Relaxed structures: GaTaAs2Br2

In GaTaAs2Br2 at 1 GPa, every Br atom was replaced by Cl or I. Each began in the structure of GaTaAs2Br2, and the atoms and the lattice relaxed at 1 GPa within its symmetry.

GaTaAs2Cl2 (Pm), at 1 GPa, relaxed in PBE+D3(BJ) (VASP):
{"group": "Pm", "cell": {"a": 5.663, "b": 3.5, "c": 6.308, "beta": 94.31}, "sites": [["As", "1a", 0.2957, 0, 0.6689], ["As", "1b", 0.6806, 0.5, 0.8396], ["Cl", "1a", 0.7877, 0, 0.309], ["Cl", "1b", 0.2488, 0.5, 0.1532], ["Ga", "1b", 0.9929, 0.5, 0.58], ["Ta", "1a", 0.9943, 0, 0.9493]]}

GaTaAs2I2 (Pm), at 1 GPa, relaxed in PBE+D3(BJ) (VASP):
{"group": "Pm", "cell": {"a": 5.983, "b": 3.715, "c": 6.72, "beta": 92.45}, "sites": [["As", "1a", 0.2819, 0, 0.6759], ["As", "1b", 0.699, 0.5, 0.8369], ["Ga", "1b", 0.0134, 0.5, 0.5927], ["I", "1a", 0.7614, 0, 0.3153], ["I", "1b", 0.2654, 0.5, 0.147], ["Ta", "1a", 0.9789, 0, 0.9323]]}
